Relaxed structures: AgIn8

Films of AgIn8 were cut with (100), (110) or (101) faces. Each has the bulk's composition, and bare surfaces. Indices refer to the conventional cell of the ordered crystal (I4/mmm). On the cubic axes of the simpler crystal in which Ag and In aren't told apart, (100) is of the type {110}, (110) is of the type {100} and (101) is of the type {311}. The in-plane lattice was held at the bulk's, and all atoms relaxed.

AgIn8 (I4/mmm), relaxed in r2SCAN+SOC:
{"group": "I4/mmm", "cell": {"a": 9.903, "c": 4.56}, "sites": [["Ag", "2a", 0, 0, 0], ["In", "8h", 0.1598, 0.1598, 0.5], ["In", "8i", 0, 0.3269, 0]]}

The (100) surface of AgIn8 (I4/mmm), 9.8 Å film, relaxed in r2SCAN:
18
Lattice="9.9172 0 0 0 4.5572 0 0 0 21.3148" pbc="T T F"
In 0 0 6.637
In 3.461 0 6.776
In 6.456 0 6.776
In 1.838 2.279 8.152
In 8.08 2.279 8.152
Ag 4.959 2.279 8.556
In 0 0 9.743
In 3.385 0 9.924
In 6.532 0 9.924
In 1.573 2.279 11.391
In 8.344 2.279 11.391
In 4.959 2.279 11.572
Ag 0 0 12.759
In 3.121 0 13.163
In 6.796 0 13.163
In 1.498 2.279 14.539
In 8.419 2.279 14.539
In 4.959 2.279 14.678

The (100) surface of AgIn8 (I4/mmm), 9.8 Å film, relaxed in PBEsol:
18
Lattice="9.8235 0 0 0 4.5145 0 0 0 21.3148" pbc="T T F"
In 0 0 6.679
In 3.426 0 6.791
In 6.398 0 6.791
In 1.798 2.257 8.176
In 8.026 2.257 8.176
Ag 4.912 2.257 8.547
In 0 0 9.777
In 3.346 0 9.91
In 6.477 0 9.91
In 1.566 2.257 11.405
In 8.258 2.257 11.405
In 4.912 2.257 11.538
Ag 0 0 12.768
In 3.114 0 13.139
In 6.709 0 13.139
In 1.486 2.257 14.524
In 8.337 2.257 14.524
In 4.912 2.257 14.636

The (100) surface of AgIn8 (I4/mmm), 9.8 Å film, relaxed in r2SCAN+SOC:
18
Lattice="9.9134 0 0 0 4.5512 0 0 0 21.3148" pbc="T T F"
In 0 0 6.636
In 3.461 0 6.78
In 6.452 0 6.78
In 1.839 2.276 8.152
In 8.074 2.276 8.152
Ag 4.957 2.276 8.562
In 0 0 9.739
In 3.385 0 9.927
In 6.529 0 9.927
In 1.572 2.276 11.388
In 8.341 2.276 11.388
In 4.957 2.276 11.576
Ag 0 0 12.752
In 3.117 0 13.163
In 6.796 0 13.163
In 1.495 2.276 14.535
In 8.418 2.276 14.535
In 4.957 2.276 14.678

The (110) surface of AgIn8 (I4/mmm), 13.9 Å film, relaxed in r2SCAN:
18
Lattice="4.5572 0 0 -2.2786 7.0125 0 0 0 24.4863" pbc="T T F"
In 2.279 2.257 6.391
In 0 4.755 6.391
In 0 0 6.516
In 0 2.284 8.726
In 2.279 4.728 8.726
Ag 2.279 0 8.753
In 0 0 10.961
In 2.279 2.305 11.011
In 0 4.707 11.011
In 2.279 0 13.526
In 0 2.305 13.475
In 2.279 4.707 13.475
Ag 0 0 15.733
In 2.279 2.284 15.761
In 0 4.728 15.761
In 2.279 0 17.97
In 0 2.257 18.095
In 2.279 4.755 18.095

The (110) surface of AgIn8 (I4/mmm), 13.9 Å film, relaxed in PBEsol:
18
Lattice="4.5145 0 0 -2.2572 6.9462 0 0 0 24.4863" pbc="T T F"
In 2.257 2.241 6.457
In 0 4.705 6.457
In 0 0 6.554
Ag 2.257 0 8.803
In 0 2.245 8.763
In 2.257 4.702 8.763
In 0 0 10.979
In 2.257 2.283 11.026
In 0 4.663 11.026
In 2.257 0 13.507
In 0 2.283 13.461
In 2.257 4.663 13.461
Ag 0 0 15.683
In 2.257 2.245 15.724
In 0 4.702 15.724
In 2.257 0 17.933
In 0 2.241 18.029
In 2.257 4.705 18.029

The (110) surface of AgIn8 (I4/mmm), 13.9 Å film, relaxed in r2SCAN+SOC:
18
Lattice="4.5512 0 0 -2.2756 7.0099 0 0 0 24.4863" pbc="T T F"
In 2.276 2.255 6.392
In 0 4.755 6.392
In 0 0 6.526
In 0 2.287 8.726
In 2.276 4.723 8.726
Ag 2.276 0 8.76
In 0 0 10.959
In 2.276 2.303 11.013
In 0 4.707 11.013
In 2.276 0 13.527
In 0 2.303 13.473
In 2.276 4.707 13.473
Ag 0 0 15.726
In 2.276 2.287 15.76
In 0 4.723 15.76
In 2.276 0 17.96
In 0 2.255 18.095
In 2.276 4.755 18.095

The (101) surface of AgIn8 (I4/mmm), 8.2 Å film, relaxed in r2SCAN:
18
Lattice="7.3734 0 0 -0.7042 7.3397 0 0 0 19.8942" pbc="T T F"
In 3.775 3.269 6.804
In 1.306 0.788 7.213
In 0.541 3.67 7.204
In 6.009 5.964 7.213
In 3.067 6.451 7.204
Ag 5.797 1.433 7.957
In 3.081 1.638 9.562
In 5.333 4.116 9.562
In 2.307 4.604 9.76
In 0.137 6.575 10.134
In 0.067 2.201 10.333
In 4.484 7.063 10.333
Ag 4.725 2.406 11.937
In 2.608 0.169 12.69
In 1.842 3.051 12.681
In 6.75 4.728 12.69
In 3.808 5.215 12.681
In 6.746 0.57 13.091

The (101) surface of AgIn8 (I4/mmm), 8.2 Å film, relaxed in PBEsol:
18
Lattice="7.3038 0 0 -0.6976 7.2704 0 0 0 19.8942" pbc="T T F"
In 3.687 3.286 6.824
In 1.126 0.992 7.165
In 5.726 6.054 7.165
In 0.496 3.918 7.316
In 2.753 6.402 7.316
Ag 5.657 1.496 8.026
In 3.035 1.617 9.539
In 5.286 4.095 9.539
In 2.299 4.548 9.932
In 0.122 6.526 9.962
In 0.083 2.186 10.355
In 4.438 6.979 10.355
Ag 4.765 2.307 11.868
In -0.332 4.671 12.578
In 1.925 7.155 12.578
In 1.992 2.811 12.729
In 3.999 5.019 12.729
In 6.735 0.517 13.07

The (101) surface of AgIn8 (I4/mmm), 8.2 Å film, relaxed in r2SCAN+SOC:
18
Lattice="7.37 0.0006 0 -0.7032 7.3363 0 0 0 19.8942" pbc="T T F"
In 3.771 3.27 6.807
In 1.312 0.782 7.219
In 0.537 3.658 7.204
In 6.014 5.957 7.219
In 3.077 6.453 7.204
Ag 5.794 1.432 7.954
In 3.081 1.638 9.565
In 5.331 4.114 9.565
In 2.305 4.603 9.751
In 0.139 6.571 10.143
In 0.066 2.2 10.329
In 4.483 7.061 10.329
Ag 4.723 2.406 11.94
In 2.61 0.18 12.69
In 1.836 3.056 12.675
In 6.737 4.722 12.69
In 3.8 5.218 12.675
In 6.746 0.568 13.087
